Relaxed structures: Co6Zn2CdSi3

In Co6Zn2CdSi3, every Zn atom was replaced by Li, Cu or Hg. Each began in the structure of Co6Zn2CdSi3, and the atoms and the lattice relaxed within its symmetry.

Co6Zn2CdSi3 (Cmmm), relaxed in PBEsol:
{"group": "Cmmm", "cell": {"a": 3.803, "b": 11.418, "c": 6.254}, "sites": [["Cd", "2b", 0, 0.5, 0], ["Co", "4k", 0, 0, 0.2902], ["Co", "8n", 0, 0.3314, 0.2867], ["Si", "2c", 0, 0.5, 0.5], ["Si", "4j", 0, 0.1667, 0.5], ["Zn", "4i", 0, 0.1716, 0]]}

Co6Li2CdSi3 (Cmmm), relaxed in r2SCAN:
{"group": "Cmmm", "cell": {"a": 3.863, "b": 11.597, "c": 6.033}, "sites": [["Cd", "2b", 0, 0.5, 0], ["Co", "4k", 0, 0, 0.2898], ["Co", "8n", 0, 0.3323, 0.2866], ["Li", "4i", 0, 0.1694, 0], ["Si", "2c", 0, 0.5, 0.5], ["Si", "4j", 0, 0.1673, 0.5]]}

Co6CdCu2Si3 (Cmmm), relaxed in r2SCAN:
{"group": "Cmmm", "cell": {"a": 3.806, "b": 11.436, "c": 6.157}, "sites": [["Cd", "2b", 0, 0.5, 0], ["Co", "4k", 0, 0, 0.2896], ["Co", "8n", 0, 0.3303, 0.2869], ["Cu", "4i", 0, 0.1731, 0], ["Si", "2c", 0, 0.5, 0.5], ["Si", "4j", 0, 0.1658, 0.5]]}

Co6CdHg2Si3 (Cmmm), relaxed in r2SCAN:
{"group": "Cmmm", "cell": {"a": 3.889, "b": 11.653, "c": 6.638}, "sites": [["Cd", "2b", 0, 0.5, 0], ["Co", "4k", 0, 0, 0.3055], ["Co", "8n", 0, 0.3328, 0.306], ["Hg", "4i", 0, 0.1647, 0], ["Si", "2c", 0, 0.5, 0.5], ["Si", "4j", 0, 0.1662, 0.5]]}

Co6Li2CdSi3 (Cmmm), held on the lattice of Co6Zn2CdSi3, spin-polarized, relaxed in PBEsol:
{"group": "Cmmm", "cell": {"a": 3.803, "b": 11.418, "c": 6.254}, "sites": [["Cd", "2b", 0, 0.5, 0], ["Co", "4k", 0, 0, 0.2913], ["Co", "8n", 0, 0.3329, 0.29], ["Li", "4i", 0, 0.1698, 0], ["Si", "2c", 0, 0.5, 0.5], ["Si", "4j", 0, 0.1668, 0.5]]}

Co6Li2CdSi3 (Cmmm), held on the lattice of Co6Zn2CdSi3, spin-polarized, relaxed in r2SCAN (doubtful):
{"group": "Cmmm", "cell": {"a": 3.812, "b": 11.445, "c": 6.258}, "sites": [["Cd", "2b", 0, 0.5, 0], ["Co", "4k", 0, 0, 0.2928], ["Co", "8n", 0, 0.333, 0.2908], ["Li", "4i", 0, 0.17, 0], ["Si", "2c", 0, 0.5, 0.5], ["Si", "4j", 0, 0.1673, 0.5]]}
